Relaxed structures: Zr4ZnC2Bi

Biaxial strain was applied to Zr4ZnC2Bi in the (10-10) plane. Positive strain is tensile. The atoms and the rest of the lattice relaxed, so that the only stress is the imposed one.

Zr4ZnC2Bi (P-6m2), relaxed in PBEsol (GPAW):
{"group": "P-6m2", "cell": {"a": 3.35, "c": 14.275}, "sites": [["Bi", "1d", "1/3", "2/3", 0.5], ["C", "2i", "2/3", "1/3", 0.2428], ["Zn", "1a", 0, 0, 0], ["Zr", "2g", 0, 0, 0.329], ["Zr", "2h", "1/3", "2/3", 0.1566]]}

Zr4ZnC2Bi (P-6m2), -2% biaxial strain in the (10-10) plane, relaxed in r2SCAN (VASP):
{"group": "Amm2", "cell": {"a": 14.096, "b": 3.325, "c": 5.967}, "sites": [["Bi", "2b", 0.5, 0, 0.326], ["C", "4c", 0.2429, 0, 0.6665], ["Zn", "2a", 0, 0, 0.009], ["Zr", "4c", 0.1548, 0, 0.3329], ["Zr", "4c", 0.3296, 0, 0.9997]]}

Zr4ZnC2Bi (P-6m2), -2% biaxial strain in the (10-10) plane, relaxed in PBEsol (GPAW):
{"group": "Amm2", "cell": {"a": 13.99, "b": 3.283, "c": 5.896}, "sites": [["Bi", "2b", 0.5, 0, 0.3252], ["C", "4c", 0.2419, 0, 0.6662], ["Zn", "2a", 0, 0, 0.011], ["Zr", "4c", 0.1544, 0, 0.3334], ["Zr", "4c", 0.3295, 0, 0.9989]]}

Zr4ZnC2Bi (P-6m2), -1% biaxial strain in the (10-10) plane, relaxed in r2SCAN (VASP):
{"group": "Amm2", "cell": {"a": 14.239, "b": 3.359, "c": 5.922}, "sites": [["Bi", "2b", 0.5, 0, 0.3293], ["C", "4c", 0.2433, 0, 0.6665], ["Zn", "2a", 0, 0, 0.0054], ["Zr", "4c", 0.156, 0, 0.3332], ["Zr", "4c", 0.3294, 0, 0.9997]]}

Zr4ZnC2Bi (P-6m2), -1% biaxial strain in the (10-10) plane, relaxed in PBEsol (GPAW):
{"group": "Amm2", "cell": {"a": 14.133, "b": 3.317, "c": 5.851}, "sites": [["Bi", "2b", 0.5, 0, 0.329], ["C", "4c", 0.2424, 0, 0.6664], ["Zn", "2a", 0, 0, 0.0061], ["Zr", "4c", 0.1556, 0, 0.3333], ["Zr", "4c", 0.3292, 0, 0.9994]]}

Zr4ZnC2Bi (P-6m2), +1% biaxial strain in the (10-10) plane, relaxed in r2SCAN (VASP):
{"group": "Amm2", "cell": {"a": 14.527, "b": 3.427, "c": 5.832}, "sites": [["Bi", "2b", 0.5, 0, 0.6627], ["C", "4c", 0.244, 0, 0.3332], ["Zn", "2a", 0, 0, 0.005], ["Zr", "4c", 0.158, 0, 0.6665], ["Zr", "4c", 0.3288, 0, 0.9998]]}

Zr4ZnC2Bi (P-6m2), +1% biaxial strain in the (10-10) plane, relaxed in PBEsol (GPAW):
{"group": "Amm2", "cell": {"a": 14.418, "b": 3.384, "c": 5.754}, "sites": [["Bi", "2b", 0.5, 0, 0.662], ["C", "4c", 0.2431, 0, 0.3329], ["Zn", "2a", 0, 0, 0.0071], ["Zr", "4c", 0.1576, 0, 0.6666], ["Zr", "4c", 0.3287, 0, 0.9993]]}

Zr4ZnC2Bi (P-6m2), +2% biaxial strain in the (10-10) plane, relaxed in r2SCAN (VASP):
{"group": "Amm2", "cell": {"a": 14.671, "b": 3.461, "c": 5.791}, "sites": [["Bi", "2b", 0.5, 0, 0.3409], ["C", "4c", 0.2445, 0, 0.667], ["Zn", "2a", 0, 0, 0.9901], ["Zr", "4c", 0.1592, 0, 0.3336], ["Zr", "4c", 0.3285, 0, 0.0005]]}

Zr4ZnC2Bi (P-6m2), +2% biaxial strain in the (10-10) plane, relaxed in PBEsol (GPAW):
{"group": "Amm2", "cell": {"a": 14.561, "b": 3.417, "c": 5.715}, "sites": [["Bi", "2b", 0.5, 0, 0.658], ["C", "4c", 0.2437, 0, 0.3325], ["Zn", "2a", 0, 0, 0.0136], ["Zr", "4c", 0.1587, 0, 0.6665], ["Zr", "4c", 0.3285, 0, 0.9986]]}

Zr4ZnC2Bi (P-6m2), +2% biaxial strain in the (10-10) plane, other dimensions held, relaxed in r2SCAN (VASP):
{"group": "Amm2", "cell": {"a": 14.671, "b": 3.461, "c": 5.876}, "sites": [["Bi", "2b", 0.5, 0, 0.3376], ["C", "4c", 0.2447, 0, 0.6668], ["Zn", "2a", 0, 0, 0.9949], ["Zr", "4c", 0.1597, 0, 0.3336], ["Zr", "4c", 0.3283, 0, 0.0001]]}

Zr4ZnC2Bi (P-6m2), +2% biaxial strain in the (10-10) plane, other dimensions held, relaxed in PBEsol (GPAW):
{"group": "Amm2", "cell": {"a": 14.561, "b": 3.417, "c": 5.802}, "sites": [["Bi", "2b", 0.5, 0, 0.6619], ["C", "4c", 0.2438, 0, 0.3329], ["Zn", "2a", 0, 0, 0.0073], ["Zr", "4c", 0.1593, 0, 0.6665], ["Zr", "4c", 0.3282, 0, 0.9994]]}
